Relaxed structures: Ga6N5P

In Ga6N5P, every Ga atom was replaced by Al or In. Each began in the structure of Ga6N5P, and the atoms and the lattice relaxed within its symmetry.

Ga6N5P (Cm), relaxed in PBEsol+D3 (SIESTA):
{"group": "Cm", "cell": {"a": 17.182, "b": 3.281, "c": 5.381, "beta": 90.3}, "sites": [["Ga", "2a", 0.0537, 0.5, 0.0096], ["Ga", "2a", 0.0962, 0, 0.5147], ["Ga", "2a", 0.2223, 0, 0.9452], ["Ga", "2a", 0.2934, 0.5, 0.5132], ["Ga", "2a", 0.391, 0.5, 0.0075], ["Ga", "2a", 0.4445, 0, 0.5085], ["N", "2a", 0.0492, 0.5, 0.379], ["N", "2a", 0.1059, 0, 0.8785], ["N", "2a", 0.2835, 0.5, 0.8709], ["N", "2a", 0.3967, 0.5, 0.3765], ["N", "2a", 0.4442, 0, 0.8802], ["P", "2a", 0.2193, 0, 0.3662]]}

Al6N5P (Cm), relaxed in PBEsol (VASP):
{"group": "Cm", "cell": {"a": 16.941, "b": 3.222, "c": 5.172, "beta": 90.45}, "sites": [["Al", "2a", 0.0553, 0.5, 0.4916], ["Al", "2a", 0.1086, 0, 0.9929], ["Al", "2a", 0.2039, 0, 0.4851], ["Al", "2a", 0.2775, 0.5, 0.0798], ["Al", "2a", 0.4067, 0.5, 0.484], ["Al", "2a", 0.4464, 0, 0.9899], ["N", "2a", 0.0557, 0.5, 0.1154], ["N", "2a", 0.1023, 0, 0.6186], ["N", "2a", 0.2148, 0, 0.1257], ["N", "2a", 0.3953, 0.5, 0.1178], ["N", "2a", 0.4518, 0, 0.6161], ["P", "2a", 0.2818, 0.5, 0.6331]]}

Al6N5P (Cm), relaxed in PBEsol+D3 (SIESTA):
{"group": "Cm", "cell": {"a": 16.926, "b": 3.214, "c": 5.164, "beta": 90.46}, "sites": [["Al", "2a", 0.0553, 0.5, 0.4914], ["Al", "2a", 0.1085, 0, 0.9928], ["Al", "2a", 0.2039, 0, 0.4853], ["Al", "2a", 0.2775, 0.5, 0.0803], ["Al", "2a", 0.4068, 0.5, 0.4838], ["Al", "2a", 0.4465, 0, 0.9898], ["N", "2a", 0.0556, 0.5, 0.1158], ["N", "2a", 0.1023, 0, 0.6191], ["N", "2a", 0.2147, 0, 0.1253], ["N", "2a", 0.3953, 0.5, 0.1174], ["N", "2a", 0.4518, 0, 0.6164], ["P", "2a", 0.2819, 0.5, 0.6327]]}

In6N5P (Cm), relaxed in PBEsol (VASP):
{"group": "Cm", "cell": {"a": 18.993, "b": 3.618, "c": 5.895, "beta": 90.43}, "sites": [["In", "2a", 0.0556, 0.5, 0.49], ["In", "2a", 0.1089, 0, 0.9938], ["In", "2a", 0.2074, 0, 0.4912], ["In", "2a", 0.2779, 0.5, 0.0555], ["In", "2a", 0.4035, 0.5, 0.4867], ["In", "2a", 0.4454, 0, 0.9905], ["N", "2a", 0.0553, 0.5, 0.1172], ["N", "2a", 0.1034, 0, 0.6229], ["N", "2a", 0.2167, 0, 0.1283], ["N", "2a", 0.3932, 0.5, 0.1198], ["N", "2a", 0.4507, 0, 0.6203], ["P", "2a", 0.2818, 0.5, 0.6337]]}

In6N5P (Cm), relaxed in PBEsol+D3 (SIESTA):
{"group": "Cm", "cell": {"a": 18.995, "b": 3.618, "c": 5.91, "beta": 90.4}, "sites": [["In", "2a", 0.0544, 0.5, 0.0098], ["In", "2a", 0.0965, 0, 0.5136], ["In", "2a", 0.222, 0, 0.9451], ["In", "2a", 0.2927, 0.5, 0.5089], ["In", "2a", 0.391, 0.5, 0.0067], ["In", "2a", 0.4443, 0, 0.5107], ["N", "2a", 0.0494, 0.5, 0.3792], ["N", "2a", 0.1067, 0, 0.8801], ["N", "2a", 0.2832, 0.5, 0.8715], ["N", "2a", 0.3968, 0.5, 0.3765], ["N", "2a", 0.4446, 0, 0.8826], ["P", "2a", 0.2183, 0, 0.3655]]}

Al6N5P (Cm), held on the lattice of Ga6N5P, relaxed in PBEsol (VASP):
{"group": "Cm", "cell": {"a": 17.176, "b": 3.28, "c": 5.371, "beta": 90.32}, "sites": [["Al", "2a", 0.0552, 0.5, 0.4928], ["Al", "2a", 0.1089, 0, 0.9922], ["Al", "2a", 0.2043, 0, 0.4822], ["Al", "2a", 0.2771, 0.5, 0.0709], ["Al", "2a", 0.4061, 0.5, 0.4835], ["Al", "2a", 0.4466, 0, 0.9901], ["N", "2a", 0.0559, 0.5, 0.1168], ["N", "2a", 0.1029, 0, 0.619], ["N", "2a", 0.2153, 0, 0.13], ["N", "2a", 0.3951, 0.5, 0.1215], ["N", "2a", 0.4517, 0, 0.6171], ["P", "2a", 0.2808, 0.5, 0.634]]}

Al6N5P (Cm), held on the lattice of Ga6N5P, relaxed in PBEsol+D3 (SIESTA):
{"group": "Cm", "cell": {"a": 17.181, "b": 3.281, "c": 5.381, "beta": 90.3}, "sites": [["Al", "2a", 0.0553, 0.5, 0.4924], ["Al", "2a", 0.1089, 0, 0.992], ["Al", "2a", 0.2044, 0, 0.482], ["Al", "2a", 0.2771, 0.5, 0.0705], ["Al", "2a", 0.406, 0.5, 0.4833], ["Al", "2a", 0.4467, 0, 0.9901], ["N", "2a", 0.056, 0.5, 0.1174], ["N", "2a", 0.1029, 0, 0.6196], ["N", "2a", 0.2153, 0, 0.1299], ["N", "2a", 0.3951, 0.5, 0.1215], ["N", "2a", 0.4517, 0, 0.6177], ["P", "2a", 0.2807, 0.5, 0.6338]]}
